Relaxed structures: V2Si2O7

In V2Si2O7, one O atom in 28 (next to 4 V) was replaced by F or S. All runs used one cell of 44 atoms, in which the atoms and the lattice relaxed.

V2Si2O7 (Fd-3m), spin-polarized, relaxed in r2SCAN:
{"group": "Fd-3m", "origin": 2, "cell": {"a": 9.115}, "sites": [["O", "8a", 0.125, 0.125, 0.125], ["O", "48f", 0.0775, 0.375, 0.875], ["Si", "16d", 0, 0, 0.5], ["V", "16c", 0, 0, 0]]}

V2Si2O7 (Fd-3m), spin-polarized, relaxed in PBEsol:
{"group": "Fd-3m", "origin": 2, "cell": {"a": 9.101}, "sites": [["O", "8a", 0.125, 0.125, 0.125], ["O", "48f", 0.0787, 0.375, 0.875], ["Si", "16d", 0, 0, 0.5], ["V", "16c", 0, 0, 0]]}

V2Si2O7 (Fd-3m), spin-polarized, relaxed in HSE06:
{"group": "Fd-3m", "origin": 2, "cell": {"a": 9.095}, "sites": [["O", "8a", 0.125, 0.125, 0.125], ["O", "48f", 0.0779, 0.375, 0.875], ["Si", "16d", 0, 0, 0.5], ["V", "16c", 0, 0, 0]]}

F substituting for O (next to 4 V) in V2Si2O7 (Fd-3m), 1 in 28, spin-polarized, relaxed in r2SCAN:
{"group": "P-4m2", "cell": {"a": 6.468, "c": 9.128}, "sites": [["F", "1c", 0.5, 0.5, 0.5], ["O", "1a", 0, 0, 0], ["O", "2e", 0, 0, 0.2983], ["O", "2f", 0.5, 0.5, 0.2052], ["O", "2g", 0, 0.5, 0.0472], ["O", "2g", 0, 0.5, 0.4531], ["O", "2g", 0, 0.5, 0.7536], ["O", "4h", 0.2986, 0.2986, 0], ["O", "4i", 0.2025, 0.2025, 0.5], ["O", "8l", 0.2005, 0.2976, 0.2492], ["Si", "4j", 0, 0.2498, 0.3753], ["Si", "4k", 0.2494, 0.5, 0.1253], ["V", "4j", 0, 0.2488, 0.8763], ["V", "4k", 0.2422, 0.5, 0.6302]]}

F substituting for O (next to 4 V) in V2Si2O7 (Fd-3m), 1 in 28, spin-polarized, relaxed in PBEsol:
{"group": "P-4m2", "cell": {"a": 6.455, "c": 9.127}, "sites": [["F", "1c", 0.5, 0.5, 0.5], ["O", "1a", 0, 0, 0], ["O", "2e", 0, 0, 0.2992], ["O", "2f", 0.5, 0.5, 0.2065], ["O", "2g", 0, 0.5, 0.0468], ["O", "2g", 0, 0.5, 0.4534], ["O", "2g", 0, 0.5, 0.753], ["O", "4h", 0.2978, 0.2978, 0], ["O", "4i", 0.2054, 0.2054, 0.5], ["O", "8l", 0.2024, 0.2961, 0.2492], ["Si", "4j", 0, 0.2499, 0.3751], ["Si", "4k", 0.2497, 0.5, 0.1251], ["V", "4j", 0, 0.2489, 0.8768], ["V", "4k", 0.2413, 0.5, 0.6308]]}

F substituting for O (next to 4 V) in V2Si2O7 (Fd-3m), 1 in 28, spin-polarized, relaxed in HSE06:
{"group": "P-4m2", "cell": {"a": 6.457, "c": 9.105}, "sites": [["F", "1c", 0.5, 0.5, 0.5], ["O", "1a", 0, 0, 0], ["O", "2e", 0, 0, 0.2966], ["O", "2f", 0.5, 0.5, 0.2053], ["O", "2g", 0, 0.5, 0.046], ["O", "2g", 0, 0.5, 0.4532], ["O", "2g", 0, 0.5, 0.7539], ["O", "4h", 0.2979, 0.2979, 0], ["O", "4i", 0.2022, 0.2022, 0.5], ["O", "8l", 0.2005, 0.297, 0.2489], ["Si", "4j", 0, 0.2498, 0.3753], ["Si", "4k", 0.2494, 0.5, 0.1252], ["V", "4j", 0, 0.2488, 0.8762], ["V", "4k", 0.2423, 0.5, 0.6303]]}

S substituting for O (next to 4 V) in V2Si2O7 (Fd-3m), 1 in 28, spin-polarized, relaxed in r2SCAN:
44
Lattice="0.075 4.6512 -4.6426 -0.0221 4.5952 4.5866 9.2979 0.0536 -0.0974" pbc="T T T"
Si 8.209 3.579 -3.56
Si 1.303 5.76 -3.546
V 5.287 5.798 -3.257
O 0.142 4.604 -2.848
O 5.104 2.431 -2.35
O 7.044 4.251 -2.366
O 2.387 5.01 -2.366
O 4.008 6.89 -2.373
O 4.693 4.675 -1.772
V 1.251 3.561 -1.354
Si 8.244 1.283 -1.29
Si 5.896 3.504 -1.163
Si 3.453 5.755 -1.142
V 7.962 5.767 -0.986
O 7.219 2.514 -0.608
O 2.295 6.896 -0.484
O 9.286 7.367 -0.217
O 0.126 1.824 -0.077
O 0.079 4.573 -0.107
O 2.748 4.575 -0.063
O 1.933 9.191 -0.115
O 4.622 9.216 -0.076
O 4.758 2.8 0.034
O 6.53 4.721 -0.014
O 4.54 6.447 0.024
O 2.413 2.233 0.337
O 6.957 7.036 0.395
V 8.44 3.312 0.869
V 3.503 7.916 0.997
Si 3.486 3.461 1.091
V 1.127 5.777 1.074
Si 5.769 5.886 1.099
O 4.628 4.648 1.855
O 8.963 6.976 2.109
O 0.581 2.326 2.155
S 6.843 2.432 2.187
O 2.312 4.183 2.25
O 2.334 6.88 2.188
O 6.919 5.349 2.291
O 9.279 4.643 2.539
Si 1.104 3.415 3.378
V 3.337 5.643 3.372
V 6.044 4.1 3.461
O 7.591 4.67 4.457

S substituting for O (next to 4 V) in V2Si2O7 (Fd-3m), 1 in 28, spin-polarized, relaxed in PBEsol:
44
Lattice="0.1161 4.611 -4.6188 -0.0204 4.5996 4.6074 9.2902 0.0957 -0.1366" pbc="T T T"
Si 8.24 3.626 -3.566
V 5.43 5.723 -3.214
O 0.215 4.559 -2.864
O 6.999 4.274 -2.422
O 2.43 4.973 -2.362
O 4.082 6.84 -2.356
O 5.059 2.415 -2.326
O 4.714 4.66 -1.747
V 1.271 3.555 -1.366
Si 8.242 1.31 -1.336
Si 5.891 3.495 -1.158
Si 3.482 5.742 -1.133
V 7.885 5.834 -0.776
O 7.249 2.563 -0.633
O 2.31 6.869 -0.469
O 9.313 7.382 -0.238
O 0.143 1.83 -0.097
O 0.089 4.605 -0.15
O 2.754 4.563 -0.058
O 2.003 9.164 -0.101
O 6.484 4.729 0.005
O 4.672 9.193 -0.019
O 4.792 2.765 0.059
O 4.539 6.454 0.057
O 2.438 2.228 0.304
O 6.948 7.066 0.436
V 8.474 3.353 0.827
V 3.507 7.935 1.018
Si 1.244 1.115 1.072
Si 3.499 3.439 1.1
V 1.15 5.794 1.053
Si 5.725 5.873 1.151
O 4.636 4.632 1.891
O 0.621 2.369 2.099
O 8.971 7.012 2.088
S 6.947 2.45 2.176
O 2.338 6.878 2.191
O 2.333 4.198 2.255
O 6.9 5.363 2.307
O 9.275 4.689 2.477
Si 1.109 3.43 3.36
V 3.37 5.663 3.382
V 6.041 4.069 3.481
O 7.596 4.715 4.431

S substituting for O (next to 4 V) in V2Si2O7 (Fd-3m), 1 in 28, spin-polarized, relaxed in HSE06:
44
Lattice="0.0738 4.6445 -4.637 -0.0192 4.5943 4.5868 9.2831 0.0553 -0.0933" pbc="T T T"
Si 8.194 3.575 -3.544
Si 1.31 5.746 -3.549
V 5.258 5.822 -3.254
O 0.162 4.582 -2.856
O 2.399 4.995 -2.372
O 4 6.894 -2.361
O 5.093 2.448 -2.345
O 7.059 4.252 -2.338
O 4.709 4.697 -1.758
V 1.25 3.565 -1.37
Si 8.23 1.279 -1.28
Si 5.895 3.514 -1.153
Si 3.455 5.745 -1.135
V 7.946 5.766 -0.959
O 7.214 2.514 -0.592
O 2.288 6.879 -0.482
O 9.271 7.351 -0.209
O 0.133 1.813 -0.081
O 0.083 4.565 -0.108
O 2.744 4.565 -0.069
O 1.94 9.173 -0.121
O 4.608 9.228 -0.061
O 6.529 4.723 0.009
O 4.53 6.449 0.035
O 4.763 2.818 0.051
O 2.423 2.216 0.334
O 6.949 7.033 0.413
V 8.438 3.297 0.864
V 3.486 7.9 0.984
Si 3.479 3.463 1.087
V 1.113 5.779 1.07
Si 5.76 5.894 1.115
O 4.607 4.66 1.871
O 0.579 2.315 2.148
O 8.956 6.966 2.115
S 6.833 2.436 2.2
O 2.299 4.178 2.241
O 2.324 6.87 2.181
O 6.897 5.354 2.315
O 9.257 4.633 2.542
Si 1.098 3.404 3.37
V 3.307 5.614 3.358
V 6.03 4.109 3.47
O 7.572 4.668 4.469
